Relaxed structures: Sc3Ge2

In Sc3Ge2, one Sc atom in 18 (13-fold site) was replaced by Ti or Ta. All runs used one cell of 30 atoms, in which the atoms and the lattice relaxed.

Sc3Ge2 (R-3), relaxed in HSE06:
{"group": "R-3", "cell": {"a": 8.034, "c": 16.828}, "sites": [["Ge", "18f", 0.012, 0.3945, 0.579], ["Sc", "3a", 0, 0, 0], ["Sc", "6c", 0, 0, 0.1809], ["Sc", "18f", 0.0012, 0.2561, 0.413]]}

Sc3Ge2 (R-3), relaxed in HISS:
{"group": "R-3", "cell": {"a": 8.007, "c": 16.877}, "sites": [["Ge", "18f", 0.0112, 0.6173, 0.5795], ["Sc", "3a", 0, 0, 0], ["Sc", "6c", 0, 0, 0.1801], ["Sc", "18f", 0.0012, 0.7445, 0.4134]]}

Ti substituting for Sc (13-fold site) in Sc3Ge2 (R-3), 1 in 18, relaxed in r2SCAN:
{"group": "R3", "cell": {"a": 8.012, "c": 33.435}, "sites": [["Ge", "9b", 0.0112, 0.3938, 0.2102], ["Ge", "9b", 0.0149, 0.3955, 0.7116], ["Ge", "9b", 0.0575, 0.7213, 0.1219], ["Ge", "9b", 0.0595, 0.7152, 0.6231], ["Sc", "3a", 0, 0, 0.0009], ["Sc", "3a", 0, 0, 0.4095], ["Sc", "3a", 0, 0, 0.4991], ["Sc", "3a", 0, 0, 0.5903], ["Sc", "3a", 0, 0, 0.9099], ["Sc", "9b", 0.0006, 0.2568, 0.2941], ["Sc", "9b", 0.0013, 0.26, 0.7929], ["Sc", "9b", 0.0755, 0.6675, 0.3736], ["Sc", "9b", 0.0779, 0.6678, 0.873], ["Ti", "3a", 0, 0, 0.0889]]}

Ti substituting for Sc (13-fold site) in Sc3Ge2 (R-3), 1 in 18, relaxed in PBEsol:
{"group": "R3", "cell": {"a": 7.967, "c": 32.628}, "sites": [["Ge", "9b", 0.0055, 0.6105, 0.2123], ["Ge", "9b", 0.0147, 0.6178, 0.7112], ["Ge", "9b", 0.0645, 0.3483, 0.1221], ["Ge", "9b", 0.0676, 0.3524, 0.6208], ["Sc", "3a", 0, 0, 0.0917], ["Sc", "3a", 0, 0, 0.408], ["Sc", "3a", 0, 0, 0.5007], ["Sc", "3a", 0, 0, 0.5924], ["Sc", "3a", 0, 0, 0.9994], ["Sc", "9b", 0.001, 0.7479, 0.7942], ["Sc", "9b", 0.0012, 0.7472, 0.294], ["Sc", "9b", 0.0784, 0.4115, 0.8728], ["Sc", "9b", 0.0803, 0.4132, 0.372], ["Ti", "3a", 0, 0, 0.9097]]}

Ti substituting for Sc (13-fold site) in Sc3Ge2 (R-3), 1 in 18, relaxed in HSE06:
{"group": "R3", "cell": {"a": 7.998, "c": 33.509}, "sites": [["Ge", "9b", 0.0111, 0.3956, 0.2101], ["Ge", "9b", 0.0154, 0.3969, 0.7117], ["Ge", "9b", 0.0592, 0.7233, 0.1219], ["Ge", "9b", 0.0612, 0.717, 0.6232], ["Sc", "3a", 0, 0, 0.001], ["Sc", "3a", 0, 0, 0.4096], ["Sc", "3a", 0, 0, 0.4989], ["Sc", "3a", 0, 0, 0.5902], ["Sc", "3a", 0, 0, 0.9099], ["Sc", "9b", 0.0005, 0.2548, 0.2942], ["Sc", "9b", 0.0016, 0.2585, 0.7926], ["Sc", "9b", 0.0767, 0.6677, 0.3738], ["Sc", "9b", 0.08, 0.6678, 0.8731], ["Ti", "3a", 0, 0, 0.0887]]}

Ti substituting for Sc (13-fold site) in Sc3Ge2 (R-3), 1 in 18, relaxed in HISS:
{"group": "R3", "cell": {"a": 7.973, "c": 33.601}, "sites": [["Ge", "9b", 0.01, 0.3947, 0.2099], ["Ge", "9b", 0.0138, 0.3951, 0.7114], ["Ge", "9b", 0.0581, 0.7229, 0.1222], ["Ge", "9b", 0.0604, 0.7174, 0.6235], ["Sc", "3a", 0, 0, 0.0012], ["Sc", "3a", 0, 0, 0.4101], ["Sc", "3a", 0, 0, 0.4987], ["Sc", "3a", 0, 0, 0.5898], ["Sc", "3a", 0, 0, 0.9103], ["Sc", "9b", 0.0005, 0.2556, 0.294], ["Sc", "9b", 0.0022, 0.2602, 0.7921], ["Sc", "9b", 0.0746, 0.6671, 0.3744], ["Sc", "9b", 0.0791, 0.6678, 0.8733], ["Ti", "3a", 0, 0, 0.0881]]}

Ta substituting for Sc (13-fold site) in Sc3Ge2 (R-3), 1 in 18, relaxed in r2SCAN:
{"group": "R3", "cell": {"a": 8.01, "c": 33.437}, "sites": [["Ge", "9b", 0.0029, 0.613, 0.2112], ["Ge", "9b", 0.0107, 0.6179, 0.7101], ["Ge", "9b", 0.0602, 0.3461, 0.622], ["Ge", "9b", 0.061, 0.3444, 0.1231], ["Sc", "3a", 0, 0, 0.09], ["Sc", "3a", 0, 0, 0.4098], ["Sc", "3a", 0, 0, 0.5011], ["Sc", "3a", 0, 0, 0.5903], ["Sc", "3a", 0, 0, 0.9992], ["Sc", "9b", 0.0011, 0.7455, 0.7936], ["Sc", "9b", 0.0731, 0.4036, 0.8741], ["Sc", "9b", 0.074, 0.6675, 0.9593], ["Sc", "9b", 0.0768, 0.4095, 0.3726], ["Ta", "3a", 0, 0, 0.911]]}

Ta substituting for Sc (13-fold site) in Sc3Ge2 (R-3), 1 in 18, relaxed in PBEsol:
{"group": "R3", "cell": {"a": 7.968, "c": 32.618}, "sites": [["Ge", "9b", 0.0064, 0.6119, 0.212], ["Ge", "9b", 0.0149, 0.6176, 0.7112], ["Ge", "9b", 0.0651, 0.3484, 0.1221], ["Ge", "9b", 0.0663, 0.3508, 0.6212], ["Sc", "3a", 0, 0, 0.0916], ["Sc", "3a", 0, 0, 0.4079], ["Sc", "3a", 0, 0, 0.5008], ["Sc", "3a", 0, 0, 0.5922], ["Sc", "3a", 0, 0, 0.9994], ["Sc", "9b", 0.0002, 0.7459, 0.2938], ["Sc", "9b", 0.001, 0.7489, 0.7942], ["Sc", "9b", 0.0772, 0.4088, 0.873], ["Sc", "9b", 0.0805, 0.4133, 0.3721], ["Ta", "3a", 0, 0, 0.9094]]}

Ta substituting for Sc (13-fold site) in Sc3Ge2 (R-3), 1 in 18, relaxed in HSE06:
{"group": "R3", "cell": {"a": 7.999, "c": 33.511}, "sites": [["Ge", "9b", 0.011, 0.3962, 0.2101], ["Ge", "9b", 0.0128, 0.3947, 0.7113], ["Ge", "9b", 0.0582, 0.7214, 0.1221], ["Ge", "9b", 0.061, 0.7172, 0.6232], ["Sc", "3a", 0, 0, 0.001], ["Sc", "3a", 0, 0, 0.4098], ["Sc", "3a", 0, 0, 0.4986], ["Sc", "3a", 0, 0, 0.5901], ["Sc", "3a", 0, 0, 0.9099], ["Sc", "9b", 0.0005, 0.2554, 0.2942], ["Sc", "9b", 0.001, 0.7418, 0.7077], ["Sc", "9b", 0.0034, 0.2621, 0.7922], ["Sc", "9b", 0.0809, 0.6676, 0.8729], ["Ta", "3a", 0, 0, 0.0892]]}

Ta substituting for Sc (13-fold site) in Sc3Ge2 (R-3), 1 in 18, relaxed in HISS:
{"group": "R3", "cell": {"a": 7.974, "c": 33.606}, "sites": [["Ge", "9b", 0.0028, 0.6125, 0.2109], ["Ge", "9b", 0.0093, 0.6158, 0.7098], ["Ge", "9b", 0.0597, 0.3446, 0.6223], ["Ge", "9b", 0.0621, 0.3432, 0.1235], ["Sc", "3a", 0, 0, 0.0897], ["Sc", "3a", 0, 0, 0.4104], ["Sc", "3a", 0, 0, 0.5015], ["Sc", "3a", 0, 0, 0.5898], ["Sc", "3a", 0, 0, 0.999], ["Sc", "9b", 0.0009, 0.7469, 0.7936], ["Sc", "9b", 0.0733, 0.4027, 0.875], ["Sc", "9b", 0.0736, 0.6684, 0.9583], ["Sc", "9b", 0.0777, 0.4105, 0.3727], ["Ta", "3a", 0, 0, 0.9112]]}
